Relaxed structures: V2N3

In V2N3, one V atom in 14 was replaced by Mn, Ni or Mo. All runs used one cell of 35 atoms, in which the atoms and the lattice relaxed.

V2N3 (P-3m1), relaxed in r2SCAN:
{"group": "P-3m1", "cell": {"a": 2.8, "c": 6.214}, "sites": [["N", "1b", 0, 0, 0.5], ["N", "2c", 0, 0, 0.1076], ["V", "2d", "1/3", "2/3", 0.3008]]}

Mn substituting for V in V2N3 (P-3m1), 1 in 14, relaxed in PBEsol (doubtful):
{"group": "P3", "cell": {"a": 7.316, "c": 6.209}, "sites": [["Mn", "1c", "2/3", "1/3", 0.2939], ["N", "1a", 0, 0, 0.1093], ["N", "1a", 0, 0, 0.5004], ["N", "1a", 0, 0, 0.8948], ["N", "3d", 0.142, 0.7137, 0.894], ["N", "3d", 0.1424, 0.714, 0.1086], ["N", "3d", 0.1435, 0.7156, 0.4994], ["N", "3d", 0.4288, 0.1432, 0.1067], ["N", "3d", 0.4306, 0.1447, 0.8931], ["N", "3d", 0.4338, 0.1473, 0.497], ["V", "1b", "1/3", "2/3", 0.6995], ["V", "3d", 0.0473, 0.2377, 0.6999], ["V", "3d", 0.0921, 0.4745, 0.3018], ["V", "3d", 0.2404, 0.1907, 0.3017], ["V", "3d", 0.4756, 0.3821, 0.6984]]}

Mn substituting for V in V2N3 (P-3m1), 1 in 14, relaxed in r2SCAN (doubtful):
{"group": "P3", "cell": {"a": 7.369, "c": 6.229}, "sites": [["Mn", "1a", 0, 0, 0.7069], ["N", "1c", "2/3", "1/3", 0.1053], ["N", "1c", "2/3", "1/3", 0.4997], ["N", "1c", "2/3", "1/3", 0.8908], ["N", "3d", 0.0947, 0.6182, 0.5008], ["N", "3d", 0.095, 0.6197, 0.1059], ["N", "3d", 0.0952, 0.6196, 0.8912], ["N", "3d", 0.2335, 0.047, 0.503], ["N", "3d", 0.2364, 0.0476, 0.107], ["N", "3d", 0.2385, 0.0481, 0.8934], ["V", "1b", "1/3", "2/3", 0.2992], ["V", "3d", 0.049, 0.809, 0.3004], ["V", "3d", 0.1404, 0.4251, 0.6994], ["V", "3d", 0.4264, 0.2834, 0.6998], ["V", "3d", 0.4765, 0.0956, 0.2987]]}

Ni substituting for V in V2N3 (P-3m1), 1 in 14, relaxed in PBEsol:
{"group": "P3", "cell": {"a": 7.352, "c": 6.206}, "sites": [["N", "1a", 0, 0, 0.1108], ["N", "1a", 0, 0, 0.5026], ["N", "1a", 0, 0, 0.8959], ["N", "3d", 0.1411, 0.7113, 0.8946], ["N", "3d", 0.1411, 0.7127, 0.5001], ["N", "3d", 0.1412, 0.7123, 0.1096], ["N", "3d", 0.4187, 0.135, 0.1041], ["N", "3d", 0.4215, 0.1375, 0.5082], ["N", "3d", 0.428, 0.1428, 0.8922], ["Ni", "1c", "2/3", "1/3", 0.2565], ["V", "1b", "1/3", "2/3", 0.7004], ["V", "3d", 0.0501, 0.2382, 0.7004], ["V", "3d", 0.0918, 0.4727, 0.3032], ["V", "3d", 0.2411, 0.1893, 0.3032], ["V", "3d", 0.4769, 0.3822, 0.6956]]}

Ni substituting for V in V2N3 (P-3m1), 1 in 14, relaxed in r2SCAN:
{"group": "P3", "cell": {"a": 7.407, "c": 6.224}, "sites": [["N", "1c", "2/3", "1/3", 0.1045], ["N", "1c", "2/3", "1/3", 0.4969], ["N", "1c", "2/3", "1/3", 0.8893], ["N", "3d", 0.0857, 0.6171, 0.8955], ["N", "3d", 0.0863, 0.6169, 0.4912], ["N", "3d", 0.094, 0.6182, 0.1077], ["N", "3d", 0.2365, 0.0441, 0.1055], ["N", "3d", 0.2376, 0.0451, 0.8902], ["N", "3d", 0.2382, 0.0453, 0.4998], ["Ni", "1b", "1/3", "2/3", 0.7488], ["V", "1a", 0, 0, 0.2981], ["V", "3d", 0.0469, 0.8054, 0.6978], ["V", "3d", 0.1443, 0.4285, 0.3034], ["V", "3d", 0.4281, 0.2832, 0.2982], ["V", "3d", 0.4778, 0.0928, 0.6981]]}

Mo substituting for V in V2N3 (P-3m1), 1 in 14, relaxed in PBEsol:
{"group": "P3", "cell": {"a": 7.371, "c": 6.232}, "sites": [["Mo", "1c", "2/3", "1/3", 0.2995], ["N", "1a", 0, 0, 0.1079], ["N", "1a", 0, 0, 0.5001], ["N", "1a", 0, 0, 0.8937], ["N", "3d", 0.1425, 0.7136, 0.5003], ["N", "3d", 0.1426, 0.7139, 0.8934], ["N", "3d", 0.143, 0.714, 0.1077], ["N", "3d", 0.4231, 0.1386, 0.1042], ["N", "3d", 0.4243, 0.1396, 0.5027], ["N", "3d", 0.4261, 0.1409, 0.89], ["V", "1b", "1/3", "2/3", 0.6984], ["V", "3d", 0.0495, 0.2378, 0.6989], ["V", "3d", 0.0965, 0.4764, 0.3015], ["V", "3d", 0.2369, 0.1905, 0.3015], ["V", "3d", 0.4756, 0.3817, 0.6998]]}

Mo substituting for V in V2N3 (P-3m1), 1 in 14, relaxed in r2SCAN:
{"group": "P3", "cell": {"a": 7.423, "c": 6.252}, "sites": [["Mo", "1a", 0, 0, 0.7016], ["N", "1c", "2/3", "1/3", 0.1062], ["N", "1c", "2/3", "1/3", 0.5], ["N", "1c", "2/3", "1/3", 0.8919], ["N", "3d", 0.0954, 0.6194, 0.1066], ["N", "3d", 0.0954, 0.6195, 0.4996], ["N", "3d", 0.0956, 0.6192, 0.8922], ["N", "3d", 0.2405, 0.0481, 0.1101], ["N", "3d", 0.2421, 0.0485, 0.4974], ["N", "3d", 0.2435, 0.0488, 0.8958], ["V", "1b", "1/3", "2/3", 0.3003], ["V", "3d", 0.0483, 0.8088, 0.2989], ["V", "3d", 0.1432, 0.4296, 0.6999], ["V", "3d", 0.4294, 0.2868, 0.6997], ["V", "3d", 0.4783, 0.0957, 0.2998]]}
